Relaxed structures: TaNbTe8

One point defect at a time was put into TaNbTe8: Nb vacancy; Ta-on-Nb antisite. The perfect cell has 40 atoms. Its lattice was held, and the atoms relaxed.

A neutral Nb vacancy in TaNbTe8 (P422), 40-atom cell, relaxed in PBEsol (GPAW):
{"group": "I422", "cell": {"a": 12.953, "c": 13.544}, "sites": [["Nb", "2b", 0, 0, 0.5], ["Nb", "4c", 0, 0.5, 0], ["Ta", "4d", 0, 0.5, 0.25], ["Ta", "4e", 0, 0, 0.2749], ["Te", "16k", 0.0667, 0.3353, 0.1287], ["Te", "16k", 0.0678, 0.1462, 0.8722], ["Te", "16k", 0.0712, 0.1708, 0.3811], ["Te", "16k", 0.0798, 0.3391, 0.6225]]}

A neutral Ta-on-Nb antisite in TaNbTe8 (P422), 40-atom cell, relaxed in PBEsol (GPAW):
{"group": "I422", "cell": {"a": 12.953, "c": 13.544}, "sites": [["Nb", "2b", 0, 0, 0.5], ["Nb", "4c", 0, 0.5, 0], ["Ta", "2a", 0, 0, 0], ["Ta", "4d", 0, 0.5, 0.25], ["Ta", "4e", 0, 0, 0.254], ["Te", "16k", 0.0723, 0.3374, 0.125], ["Te", "16k", 0.0724, 0.1617, 0.8741], ["Te", "16k", 0.0728, 0.3377, 0.6249], ["Te", "16k", 0.0729, 0.1632, 0.3759]]}
